Monoclinic Cd2AgZn from first principles

Cd2AgZn was built from Au2AgZn (Pm) by replacing Au by Cd.

The geometry is from PBEsol (our DFT code, 420 eV cutoff) under symmetry constraints. Values from the hybrid HSE06 (our DFT code) follow a separate relaxation.

Computing times, on virtual CPUs of a shared AMD EPYC server
Method | k-points | One run
PBEsol (our DFT code) | 13×8×7 | 85 s on 1 CPU
r2SCAN (our DFT code) | 13×8×7 | 74 s on 1 CPU
HSE06 (our DFT code) | 11×7×6 | 2.6 min on 4 CPUs
One run is the wall time to compute the 4-atom cell from scratch, at fixed geometry with those k-points, plus any analysis of its bands, orbitals and charges, which differs between methods.

The plasma energy is the unscreened one, from the bands' slopes on the Fermi surface, which was sampled on a fine grid of its own, and not on the k-mesh. It is not the plasmon's energy, which is shifted by transitions between bands. Among metals that have been measured, Drude fits to optical data mostly come within 10% of such values for simple and noble metals. They are up to about 40% lower for transition metals and their compounds, and lower still for strongly correlated ones. The mean over directions is a root mean square. The product ρλ of resistivity and mean free path follows from the Fermi surface alone, which was sampled on a fine grid of its own, and not on the k-mesh. It assumes one mean free path λ for all electrons, and gives neither ρ nor λ by itself. The smaller it is, the less resistivity a thin film's or wire's surfaces add. As a guide to real films it is rough: among metals that have been measured, fits to resistivity against thickness match it for some, and are larger for most, at times tenfold. The mean over directions is a harmonic one. HSE06 tends to make a metal's bands too wide and its moments too large, so a GGA is often nearer to measurement.

The crystal is monoclinic (Pm). Its primitive cell in POSCAR format:
Cd2AgZn
1.0
2.951 0 -0.0018
0 4.5095 0
-1.3699 0 5.3704
Zn Ag Cd
1 1 2
Direct
0.7847 0.5 0.7419
0.9089 0 0.0056
0.1896 0 0.5374
0.5103 0.5 0.2182

At 0 K, PBEsol finds an imaginary vibration in a supercell of 120 atoms, which may only come from too few k-points, though r2SCAN in our DFT code finds no imaginary vibration at the zone centre.

Formation energy (eV/atom): PBEsol gives −0.007, HSE06 gives −0.020
Volume per atom (Å³): PBEsol gives 17.86, HSE06 gives 18.92
Drude plasma energy (mean over directions), in eV: PBEsol gives 7.77
Resistivity times mean free path, ρλ (mean over directions), in 10⁻¹⁶ Ω m²: PBEsol gives 11.10

It has no band gap in PBEsol, and the states at the Fermi level are mainly Cd p, Cd s and Zn p. It has none in HSE06 either. GAM in the program VASP has no result, as its relaxation didn't settle in 14 steps.